Relaxed structures: Hf2Ti2CN

In Hf2Ti2CN, every Hf atom was replaced by V, Nb or Ru. Each began in the structure of Hf2Ti2CN, and the atoms and the lattice relaxed within its symmetry.

Hf2Ti2CN (Pm), relaxed in r2SCAN (our DFT code):
{"group": "Pm", "cell": {"a": 5.173, "b": 3.196, "c": 5.18, "beta": 90.04}, "sites": [["C", "1a", 0.0045, 0, 0.9762], ["Hf", "1a", 0.2911, 0, 0.302], ["Hf", "1b", 0.7901, 0.5, 0.2009], ["N", "1b", 0.5035, 0.5, 0.5221], ["Ti", "1a", 0.7039, 0, 0.6971], ["Ti", "1b", 0.2068, 0.5, 0.8017]]}

Hf2Ti2CN (Pm), relaxed in PBEsol (our DFT code):
{"group": "Pm", "cell": {"a": 5.143, "b": 3.173, "c": 5.145, "beta": 90.05}, "sites": [["C", "1a", 0.9772, 0, 0.0047], ["Hf", "1a", 0.3025, 0, 0.2917], ["Hf", "1b", 0.2004, 0.5, 0.7902], ["N", "1b", 0.5215, 0.5, 0.5039], ["Ti", "1a", 0.6984, 0, 0.703], ["Ti", "1b", 0.7999, 0.5, 0.2066]]}

Hf2Ti2CN (Pm), relaxed in LDA (VASP):
{"group": "Pm", "cell": {"a": 5.102, "b": 3.151, "c": 5.109, "beta": 90.07}, "sites": [["C", "1a", 0.9777, 0, 0.005], ["Hf", "1a", 0.3031, 0, 0.2921], ["Hf", "1b", 0.2007, 0.5, 0.7899], ["N", "1b", 0.5203, 0.5, 0.5037], ["Ti", "1a", 0.6989, 0, 0.7026], ["Ti", "1b", 0.7993, 0.5, 0.2066]]}

Hf2Ti2CN (Pm), relaxed in r2SCAN+D3(BJ) (our DFT code):
{"group": "Pm", "cell": {"a": 5.149, "b": 3.185, "c": 5.161, "beta": 90.02}, "sites": [["C", "1a", 0.0045, 0, 0.976], ["Hf", "1a", 0.2904, 0, 0.3025], ["Hf", "1b", 0.7892, 0.5, 0.2004], ["N", "1b", 0.5036, 0.5, 0.5223], ["Ti", "1a", 0.7045, 0, 0.6966], ["Ti", "1b", 0.2077, 0.5, 0.8021]]}

V2Ti2CN (Pm), relaxed in r2SCAN (our DFT code):
{"group": "Pm", "cell": {"a": 4.702, "b": 2.948, "c": 5.005, "beta": 90.19}, "sites": [["C", "1a", 0.9944, 0, 0.0161], ["N", "1b", 0.498, 0.5, 0.4884], ["Ti", "1a", 0.7398, 0, 0.6644], ["Ti", "1b", 0.2417, 0.5, 0.8314], ["V", "1a", 0.2666, 0, 0.3323], ["V", "1b", 0.7596, 0.5, 0.1675]]}

V2Ti2CN (Pm), relaxed in PBEsol (our DFT code) (doubtful: it relaxed to a cell whose proportions differ from the given one's by over 8%):
{"group": "Pm", "cell": {"a": 4.696, "b": 2.943, "c": 4.934, "beta": 90.22}, "sites": [["C", "1a", 0.9949, 0, 0.0142], ["N", "1b", 0.4973, 0.5, 0.4892], ["Ti", "1a", 0.7344, 0, 0.669], ["Ti", "1b", 0.2369, 0.5, 0.8267], ["V", "1a", 0.2716, 0, 0.3267], ["V", "1b", 0.7649, 0.5, 0.1742]]}

V2Ti2CN (Pm), relaxed in r2SCAN+D3(BJ) (our DFT code):
{"group": "Pm", "cell": {"a": 4.674, "b": 2.933, "c": 4.985, "beta": 90.17}, "sites": [["C", "1a", 0.9942, 0, 0.0159], ["N", "1b", 0.4979, 0.5, 0.4886], ["Ti", "1a", 0.7414, 0, 0.6636], ["Ti", "1b", 0.2432, 0.5, 0.8321], ["V", "1a", 0.2652, 0, 0.3329], ["V", "1b", 0.7581, 0.5, 0.1669]]}

Nb2Ti2CN (Pm), relaxed in r2SCAN (our DFT code):
{"group": "Pm", "cell": {"a": 4.94, "b": 3.085, "c": 5.21, "beta": 90.24}, "sites": [["C", "1a", 0.0006, 0, 0.9875], ["N", "1b", 0.5029, 0.5, 0.5158], ["Nb", "1a", 0.267, 0, 0.3236], ["Nb", "1b", 0.7638, 0.5, 0.1759], ["Ti", "1a", 0.7312, 0, 0.6717], ["Ti", "1b", 0.2345, 0.5, 0.8256]]}

Nb2Ti2CN (Pm), relaxed in PBEsol (our DFT code) (doubtful: it relaxed to a cell whose proportions differ from the given one's by over 8%):
{"group": "Pm", "cell": {"a": 4.921, "b": 3.067, "c": 5.157, "beta": 90.29}, "sites": [["C", "1a", 0.0007, 0, 0.9881], ["N", "1b", 0.5026, 0.5, 0.5146], ["Nb", "1a", 0.2686, 0, 0.3236], ["Nb", "1b", 0.7652, 0.5, 0.1769], ["Ti", "1a", 0.7297, 0, 0.6729], ["Ti", "1b", 0.2332, 0.5, 0.8239]]}

Nb2Ti2CN (Pm), relaxed in r2SCAN+D3(BJ) (our DFT code):
{"group": "Pm", "cell": {"a": 4.912, "b": 3.07, "c": 5.194, "beta": 90.21}, "sites": [["C", "1a", 0.0007, 0, 0.9873], ["N", "1b", 0.503, 0.5, 0.5159], ["Nb", "1a", 0.2652, 0, 0.3249], ["Nb", "1b", 0.7619, 0.5, 0.1745], ["Ti", "1a", 0.7329, 0, 0.6705], ["Ti", "1b", 0.2362, 0.5, 0.8268]]}

Ru2Ti2CN (Pm), relaxed in PBEsol (our DFT code) (doubtful: it relaxed to a cell whose proportions differ from the given one's by over 8%):
{"group": "Pm", "cell": {"a": 4.678, "b": 3.001, "c": 4.911, "beta": 90.37}, "sites": [["C", "1a", 0.9941, 0, 0.0208], ["N", "1b", 0.5033, 0.5, 0.4943], ["Ru", "1a", 0.2406, 0, 0.3585], ["Ru", "1b", 0.7417, 0.5, 0.1394], ["Ti", "1a", 0.7628, 0, 0.6325], ["Ti", "1b", 0.2576, 0.5, 0.8545]]}

Ru2Ti2CN (Pm), relaxed in LDA (VASP):
{"group": "Pm", "cell": {"a": 4.642, "b": 2.987, "c": 4.889, "beta": 90.35}, "sites": [["C", "1a", 0.9941, 0, 0.019], ["N", "1b", 0.503, 0.5, 0.4952], ["Ru", "1a", 0.2397, 0, 0.3588], ["Ru", "1b", 0.74, 0.5, 0.1397], ["Ti", "1a", 0.7638, 0, 0.6319], ["Ti", "1b", 0.2593, 0.5, 0.8554]]}

Ru2Ti2CN (Pm), relaxed in r2SCAN+D3(BJ) (our DFT code):
{"group": "Pm", "cell": {"a": 4.698, "b": 2.999, "c": 4.923, "beta": 90.23}, "sites": [["C", "1a", 0.9953, 0, 0.0229], ["N", "1b", 0.5057, 0.5, 0.4958], ["Ru", "1a", 0.2363, 0, 0.3617], ["Ru", "1b", 0.7385, 0.5, 0.1335], ["Ti", "1a", 0.7653, 0, 0.6311], ["Ti", "1b", 0.2589, 0.5, 0.8551]]}

Nb2Ti2CN (Pm), held on the lattice of Hf2Ti2CN, relaxed in r2SCAN (our DFT code):
{"group": "Pm", "cell": {"a": 5.173, "b": 3.196, "c": 5.181, "beta": 90.04}, "sites": [["C", "1a", 0.0006, 0, 0.9877], ["N", "1b", 0.502, 0.5, 0.5162], ["Nb", "1a", 0.2963, 0, 0.2944], ["Nb", "1b", 0.7955, 0.5, 0.2062], ["Ti", "1a", 0.702, 0, 0.6999], ["Ti", "1b", 0.2036, 0.5, 0.7955]]}

Nb2Ti2CN (Pm), held on the lattice of Hf2Ti2CN, relaxed in PBEsol (our DFT code):
{"group": "Pm", "cell": {"a": 5.143, "b": 3.173, "c": 5.145, "beta": 90.06}, "sites": [["C", "1a", 0.989, 0, 0.0007], ["N", "1b", 0.5141, 0.5, 0.5018], ["Nb", "1a", 0.2955, 0, 0.2979], ["Nb", "1b", 0.2059, 0.5, 0.7964], ["Ti", "1a", 0.701, 0, 0.7005], ["Ti", "1b", 0.7944, 0.5, 0.2027]]}

Nb2Ti2CN (Pm), held on the lattice of Hf2Ti2CN, relaxed in r2SCAN+D3(BJ) (our DFT code):
{"group": "Pm", "cell": {"a": 5.148, "b": 3.185, "c": 5.161, "beta": 90.02}, "sites": [["C", "1a", 0.0007, 0, 0.9873], ["N", "1b", 0.502, 0.5, 0.5165], ["Nb", "1a", 0.2959, 0, 0.2944], ["Nb", "1b", 0.795, 0.5, 0.2063], ["Ti", "1a", 0.7024, 0, 0.7001], ["Ti", "1b", 0.204, 0.5, 0.7953]]}
